Relaxed structures: Ta4IrCu3

A uniaxial stress strained Ta4IrCu3 along [010]. Positive strain is tensile. Indices refer to the conventional cell of the ordered crystal (Pmmm). On the tetragonal axes of the simpler crystal in which Cu and Ir aren't told apart, [010] is of the type <110>. The atoms and the rest of the lattice relaxed, so that the only stress is the imposed one.

Ta4IrCu3 (Pmmm), relaxed in PBEsol (our DFT code):
{"group": "Pmmm", "cell": {"a": 3.836, "b": 3.945, "c": 7.827}, "sites": [["Cu", "1h", 0.5, 0.5, 0.5], ["Cu", "2s", 0.5, 0, 0.2498], ["Ir", "1f", 0.5, 0.5, 0], ["Ta", "1a", 0, 0, 0], ["Ta", "1c", 0, 0, 0.5], ["Ta", "2r", 0, 0.5, 0.2524]]}

Ta4IrCu3 (Pmmm), relaxed in SG4 (VASP):
{"group": "Pmmm", "cell": {"a": 3.831, "b": 3.955, "c": 7.853}, "sites": [["Cu", "1h", 0.5, 0.5, 0.5], ["Cu", "2s", 0.5, 0, 0.2494], ["Ir", "1f", 0.5, 0.5, 0], ["Ta", "1a", 0, 0, 0], ["Ta", "1c", 0, 0, 0.5], ["Ta", "2r", 0, 0.5, 0.2523]]}

Ta4IrCu3 (Pmmm), relaxed in HISS+SOC (our DFT code):
{"group": "Pmmm", "cell": {"a": 3.785, "b": 3.955, "c": 8.05}, "sites": [["Cu", "1h", 0.5, 0.5, 0.5], ["Cu", "2s", 0.5, 0, 0.2458], ["Ir", "1f", 0.5, 0.5, 0], ["Ta", "1a", 0, 0, 0], ["Ta", "1c", 0, 0, 0.5], ["Ta", "2r", 0, 0.5, 0.2526]]}

Ta4IrCu3 (Pmmm), +0.75% uniaxial strain along [010], relaxed in r2SCAN (our DFT code):
{"group": "Pmmm", "cell": {"a": 3.837, "b": 3.995, "c": 7.855}, "sites": [["Cu", "1h", 0.5, 0.5, 0.5], ["Cu", "2s", 0.5, 0, 0.2496], ["Ir", "1f", 0.5, 0.5, 0], ["Ta", "1a", 0, 0, 0], ["Ta", "1c", 0, 0, 0.5], ["Ta", "2r", 0, 0.5, 0.2527]]}

Ta4IrCu3 (Pmmm), +0.75% uniaxial strain along [010], relaxed in PBEsol (our DFT code):
{"group": "Pmmm", "cell": {"a": 3.83, "b": 3.975, "c": 7.792}, "sites": [["Cu", "1h", 0.5, 0.5, 0.5], ["Cu", "2s", 0.5, 0, 0.2498], ["Ir", "1f", 0.5, 0.5, 0], ["Ta", "1a", 0, 0, 0], ["Ta", "1c", 0, 0, 0.5], ["Ta", "2r", 0, 0.5, 0.2524]]}

Ta4IrCu3 (Pmmm), +0.75% uniaxial strain along [010], relaxed in SG4 (VASP):
{"group": "Pmmm", "cell": {"a": 3.824, "b": 3.985, "c": 7.819}, "sites": [["Cu", "1h", 0.5, 0.5, 0.5], ["Cu", "2s", 0.5, 0, 0.2494], ["Ir", "1f", 0.5, 0.5, 0], ["Ta", "1a", 0, 0, 0], ["Ta", "1c", 0, 0, 0.5], ["Ta", "2r", 0, 0.5, 0.2523]]}

Ta4IrCu3 (Pmmm), +0.75% uniaxial strain along [010], relaxed in HSE06 (our DFT code):
{"group": "Pmmm", "cell": {"a": 3.809, "b": 3.98, "c": 7.997}, "sites": [["Cu", "1h", 0.5, 0.5, 0.5], ["Cu", "2s", 0.5, 0, 0.2468], ["Ir", "1f", 0.5, 0.5, 0], ["Ta", "1a", 0, 0, 0], ["Ta", "1c", 0, 0, 0.5], ["Ta", "2r", 0, 0.5, 0.2524]]}

Ta4IrCu3 (Pmmm), +0.75% uniaxial strain along [010], relaxed in HISS+SOC (our DFT code):
{"group": "Pmmm", "cell": {"a": 3.779, "b": 3.985, "c": 8.012}, "sites": [["Cu", "1h", 0.5, 0.5, 0.5], ["Cu", "2s", 0.5, 0, 0.246], ["Ir", "1f", 0.5, 0.5, 0], ["Ta", "1a", 0, 0, 0], ["Ta", "1c", 0, 0, 0.5], ["Ta", "2r", 0, 0.5, 0.2525]]}

Ta4IrCu3 (Pmmm), +1.5% uniaxial strain along [010], relaxed in r2SCAN (our DFT code):
{"group": "Pmmm", "cell": {"a": 3.831, "b": 4.025, "c": 7.82}, "sites": [["Cu", "1h", 0.5, 0.5, 0.5], ["Cu", "2s", 0.5, 0, 0.2496], ["Ir", "1f", 0.5, 0.5, 0], ["Ta", "1a", 0, 0, 0], ["Ta", "1c", 0, 0, 0.5], ["Ta", "2r", 0, 0.5, 0.2527]]}

Ta4IrCu3 (Pmmm), +1.5% uniaxial strain along [010], relaxed in PBEsol (our DFT code):
{"group": "Pmmm", "cell": {"a": 3.823, "b": 4.004, "c": 7.759}, "sites": [["Cu", "1h", 0.5, 0.5, 0.5], ["Cu", "2s", 0.5, 0, 0.2498], ["Ir", "1f", 0.5, 0.5, 0], ["Ta", "1a", 0, 0, 0], ["Ta", "1c", 0, 0, 0.5], ["Ta", "2r", 0, 0.5, 0.2524]]}

Ta4IrCu3 (Pmmm), +1.5% uniaxial strain along [010], relaxed in SG4 (VASP):
{"group": "Pmmm", "cell": {"a": 3.817, "b": 4.015, "c": 7.787}, "sites": [["Cu", "1h", 0.5, 0.5, 0.5], ["Cu", "2s", 0.5, 0, 0.2494], ["Ir", "1f", 0.5, 0.5, 0], ["Ta", "1a", 0, 0, 0], ["Ta", "1c", 0, 0, 0.5], ["Ta", "2r", 0, 0.5, 0.2523]]}

Ta4IrCu3 (Pmmm), +1.5% uniaxial strain along [010], relaxed in HSE06 (our DFT code):
{"group": "Pmmm", "cell": {"a": 3.801, "b": 4.01, "c": 7.962}, "sites": [["Cu", "1h", 0.5, 0.5, 0.5], ["Cu", "2s", 0.5, 0, 0.247], ["Ir", "1f", 0.5, 0.5, 0], ["Ta", "1a", 0, 0, 0], ["Ta", "1c", 0, 0, 0.5], ["Ta", "2r", 0, 0.5, 0.2523]]}

Ta4IrCu3 (Pmmm), +1.5% uniaxial strain along [010], relaxed in HISS+SOC (our DFT code):
{"group": "Pmmm", "cell": {"a": 3.772, "b": 4.014, "c": 7.974}, "sites": [["Cu", "1h", 0.5, 0.5, 0.5], ["Cu", "2s", 0.5, 0, 0.2462], ["Ir", "1f", 0.5, 0.5, 0], ["Ta", "1a", 0, 0, 0], ["Ta", "1c", 0, 0, 0.5], ["Ta", "2r", 0, 0.5, 0.2523]]}

Ta4IrCu3 (Pmmm), +2.25% uniaxial strain along [010], relaxed in r2SCAN (our DFT code):
{"group": "Pmmm", "cell": {"a": 3.825, "b": 4.055, "c": 7.787}, "sites": [["Cu", "1h", 0.5, 0.5, 0.5], ["Cu", "2s", 0.5, 0, 0.2496], ["Ir", "1f", 0.5, 0.5, 0], ["Ta", "1a", 0, 0, 0], ["Ta", "1c", 0, 0, 0.5], ["Ta", "2r", 0, 0.5, 0.2526]]}

Ta4IrCu3 (Pmmm), +2.25% uniaxial strain along [010], relaxed in PBEsol (our DFT code):
{"group": "Pmmm", "cell": {"a": 3.817, "b": 4.034, "c": 7.727}, "sites": [["Cu", "1h", 0.5, 0.5, 0.5], ["Cu", "2s", 0.5, 0, 0.2498], ["Ir", "1f", 0.5, 0.5, 0], ["Ta", "1a", 0, 0, 0], ["Ta", "1c", 0, 0, 0.5], ["Ta", "2r", 0, 0.5, 0.2524]]}

Ta4IrCu3 (Pmmm), +2.25% uniaxial strain along [010], relaxed in SG4 (VASP):
{"group": "Pmmm", "cell": {"a": 3.81, "b": 4.044, "c": 7.755}, "sites": [["Cu", "1h", 0.5, 0.5, 0.5], ["Cu", "2s", 0.5, 0, 0.2494], ["Ir", "1f", 0.5, 0.5, 0], ["Ta", "1a", 0, 0, 0], ["Ta", "1c", 0, 0, 0.5], ["Ta", "2r", 0, 0.5, 0.2523]]}

Ta4IrCu3 (Pmmm), +2.25% uniaxial strain along [010], relaxed in HSE06 (our DFT code):
{"group": "Pmmm", "cell": {"a": 3.795, "b": 4.04, "c": 7.928}, "sites": [["Cu", "1h", 0.5, 0.5, 0.5], ["Cu", "2s", 0.5, 0, 0.2471], ["Ir", "1f", 0.5, 0.5, 0], ["Ta", "1a", 0, 0, 0], ["Ta", "1c", 0, 0, 0.5], ["Ta", "2r", 0, 0.5, 0.2522]]}

Ta4IrCu3 (Pmmm), +2.25% uniaxial strain along [010], relaxed in HISS+SOC (our DFT code):
{"group": "Pmmm", "cell": {"a": 3.765, "b": 4.044, "c": 7.94}, "sites": [["Cu", "1h", 0.5, 0.5, 0.5], ["Cu", "2s", 0.5, 0, 0.2464], ["Ir", "1f", 0.5, 0.5, 0], ["Ta", "1a", 0, 0, 0], ["Ta", "1c", 0, 0, 0.5], ["Ta", "2r", 0, 0.5, 0.2522]]}

Ta4IrCu3 (Pmmm), +2.25% uniaxial strain along [010], other dimensions held, relaxed in r2SCAN (our DFT code):
{"group": "Pmmm", "cell": {"a": 3.844, "b": 4.055, "c": 7.89}, "sites": [["Cu", "1h", 0.5, 0.5, 0.5], ["Cu", "2s", 0.5, 0, 0.2491], ["Ir", "1f", 0.5, 0.5, 0], ["Ta", "1a", 0, 0, 0], ["Ta", "1c", 0, 0, 0.5], ["Ta", "2r", 0, 0.5, 0.2522]]}

Ta4IrCu3 (Pmmm), +2.25% uniaxial strain along [010], other dimensions held, relaxed in PBEsol (our DFT code):
{"group": "Pmmm", "cell": {"a": 3.836, "b": 4.034, "c": 7.827}, "sites": [["Cu", "1h", 0.5, 0.5, 0.5], ["Cu", "2s", 0.5, 0, 0.2493], ["Ir", "1f", 0.5, 0.5, 0], ["Ta", "1a", 0, 0, 0], ["Ta", "1c", 0, 0, 0.5], ["Ta", "2r", 0, 0.5, 0.2519]]}

Ta4IrCu3 (Pmmm), +2.25% uniaxial strain along [010], other dimensions held, relaxed in SG4 (VASP):
{"group": "Pmmm", "cell": {"a": 3.831, "b": 4.044, "c": 7.853}, "sites": [["Cu", "1h", 0.5, 0.5, 0.5], ["Cu", "2s", 0.5, 0, 0.2489], ["Ir", "1f", 0.5, 0.5, 0], ["Ta", "1a", 0, 0, 0], ["Ta", "1c", 0, 0, 0.5], ["Ta", "2r", 0, 0.5, 0.2518]]}

Ta4IrCu3 (Pmmm), +2.25% uniaxial strain along [010], other dimensions held, relaxed in HSE06 (our DFT code):
{"group": "Pmmm", "cell": {"a": 3.817, "b": 4.04, "c": 8.03}, "sites": [["Cu", "1h", 0.5, 0.5, 0.5], ["Cu", "2s", 0.5, 0, 0.2465], ["Ir", "1f", 0.5, 0.5, 0], ["Ta", "1a", 0, 0, 0], ["Ta", "1c", 0, 0, 0.5], ["Ta", "2r", 0, 0.5, 0.2518]]}

Ta4IrCu3 (Pmmm), +2.25% uniaxial strain along [010], other dimensions held, relaxed in HISS+SOC (our DFT code):
{"group": "Pmmm", "cell": {"a": 3.785, "b": 4.044, "c": 8.05}, "sites": [["Cu", "1h", 0.5, 0.5, 0.5], ["Cu", "2s", 0.5, 0, 0.2457], ["Ir", "1f", 0.5, 0.5, 0], ["Ta", "1a", 0, 0, 0], ["Ta", "1c", 0, 0, 0.5], ["Ta", "2r", 0, 0.5, 0.2518]]}
